Relaxed structures: TaNbN2

The amount of Zr in TaNbN2 was varied, by putting it in place of one Nb atom in cells of 36 and 20 atoms. In each cell the atoms and the lattice relaxed.

TaNbN2 (Imm2), relaxed in r2SCAN (VASP):
{"group": "Imm2", "cell": {"a": 2.903, "b": 2.907, "c": 10.283}, "sites": [["N", "2a", 0, 0, 0.0842], ["N", "2b", 0, 0.5, 0.33], ["Nb", "2a", 0, 0, 0.501], ["Ta", "2b", 0, 0.5, 0.7501]]}

Zr substituting for Nb in TaNbN2 (Imm2), 11.1% Zr, relaxed in r2SCAN (VASP):
{"group": "Imm2", "cell": {"a": 8.716, "b": 8.726, "c": 10.331}, "sites": [["N", "2a", 0, 0, 0.4174], ["N", "2b", 0, 0.5, 0.663], ["N", "4c", 0.1666, 0, 0.1639], ["N", "4c", 0.1671, 0.5, 0.9178], ["N", "4d", 0, 0.1691, 0.6619], ["N", "4d", 0, 0.3329, 0.418], ["N", "8e", 0.1667, 0.334, 0.1633], ["N", "8e", 0.1696, 0.1695, 0.919], ["Nb", "4c", 0.1654, 0.5, 0.3337], ["Nb", "4d", 0, 0.3346, 0.8345], ["Nb", "8e", 0.1667, 0.1665, 0.3345], ["Ta", "2b", 0, 0.5, 0.083], ["Ta", "4c", 0.1674, 0, 0.5816], ["Ta", "4d", 0, 0.1667, 0.0843], ["Ta", "8e", 0.1666, 0.3331, 0.5829], ["Zr", "2a", 0, 0, 0.8336]]}

Zr substituting for Nb in TaNbN2 (Imm2), 11.1% Zr, relaxed in PBEsol (VASP):
{"group": "Imm2", "cell": {"a": 8.668, "b": 8.67, "c": 10.268}, "sites": [["N", "2a", 0, 0, 0.417], ["N", "2b", 0, 0.5, 0.6636], ["N", "4c", 0.1666, 0, 0.1643], ["N", "4c", 0.1671, 0.5, 0.9175], ["N", "4d", 0, 0.1691, 0.6621], ["N", "4d", 0, 0.3329, 0.4177], ["N", "8e", 0.1667, 0.334, 0.1639], ["N", "8e", 0.1695, 0.1697, 0.9188], ["Nb", "4c", 0.1655, 0.5, 0.3337], ["Nb", "4d", 0, 0.3344, 0.8343], ["Nb", "8e", 0.1667, 0.1665, 0.3343], ["Ta", "2b", 0, 0.5, 0.083], ["Ta", "4c", 0.1672, 0, 0.5816], ["Ta", "4d", 0, 0.1669, 0.0842], ["Ta", "8e", 0.1666, 0.3332, 0.5829], ["Zr", "2a", 0, 0, 0.8334]]}

Zr substituting for Nb in TaNbN2 (Imm2), 20% Zr, relaxed in r2SCAN (VASP):
20
Lattice="-2.9108 -5.8158 0 -5.8208 2.9075 0 1.455 -4.3616 -5.1851" pbc="T T T"
Nb -5.814 -5.818 -5.169
Nb -2.913 -5.801 -5.174
Nb 0.002 -5.83 -5.174
Nb -2.918 -2.906 -5.169
N -4.387 -7.248 -4.297
N -1.435 -7.247 -4.293
N -4.366 -4.362 -4.303
N -1.476 -4.385 -4.293
N -4.345 -1.476 -4.297
Ta -4.371 -5.826 -2.614
Ta -1.456 -5.816 -2.603
Ta -4.361 -2.898 -2.614
Ta -1.454 -2.911 -2.587
Ta -4.367 0.003 -2.587
N -5.836 -4.362 -1.774
N -2.896 -4.361 -1.774
N -5.817 -1.453 -1.767
N -2.911 -1.454 -1.763
N -0.004 -1.455 -1.767
Zr -4.366 -4.362 -0.003

Zr substituting for Nb in TaNbN2 (Imm2), 20% Zr, relaxed in PBEsol (VASP):
20
Lattice="-2.8919 -5.782 0 -5.783 2.8906 0 1.4456 -4.3363 -5.1533" pbc="T T T"
Nb -5.778 -5.783 -5.14
Nb -2.895 -5.77 -5.144
Nb 0.002 -5.794 -5.144
Nb -2.898 -2.89 -5.14
N -4.361 -7.205 -4.272
N -1.424 -7.204 -4.269
N -1.468 -4.359 -4.269
N -4.338 -4.337 -4.281
N -4.315 -1.468 -4.272
Ta -4.342 -5.79 -2.597
Ta -1.446 -5.782 -2.586
Ta -4.333 -2.883 -2.597
Ta -1.445 -2.894 -2.573
Ta -4.338 0.002 -2.573
N -5.8 -4.337 -1.761
N -2.875 -4.336 -1.761
N -5.779 -1.445 -1.75
N -0.004 -1.446 -1.75
N -2.892 -1.446 -1.746
Zr -4.338 -4.337 -0.005
